Relaxed structures: TaC

Biaxial strain was applied to TaC in the (110) plane. Positive strain is tensile. The atoms and the rest of the lattice relaxed, so that the only stress is the imposed one.

TaC (Fm-3m), +0.75% biaxial strain in the (110) plane, relaxed in PBEsol:
{"group": "Immm", "cell": {"a": 3.123, "b": 3.163, "c": 4.473}, "sites": [["C", "2c", 0, 0, 0.5], ["Ta", "2a", 0, 0, 0]]}

TaC (Fm-3m), +1.5% biaxial strain in the (110) plane, relaxed in PBEsol:
{"group": "Immm", "cell": {"a": 3.108, "b": 3.187, "c": 4.506}, "sites": [["C", "2c", 0, 0, 0.5], ["Ta", "2a", 0, 0, 0]]}

TaC (Fm-3m), +2.25% biaxial strain in the (110) plane, relaxed in PBEsol:
{"group": "Immm", "cell": {"a": 3.094, "b": 3.21, "c": 4.54}, "sites": [["C", "2c", 0, 0, 0.5], ["Ta", "2a", 0, 0, 0]]}

TaC (Fm-3m), +2.25% biaxial strain in the (110) plane, other dimensions held, relaxed in PBEsol:
{"group": "Immm", "cell": {"a": 3.139, "b": 3.21, "c": 4.54}, "sites": [["C", "2c", 0, 0, 0.5], ["Ta", "2a", 0, 0, 0]]}
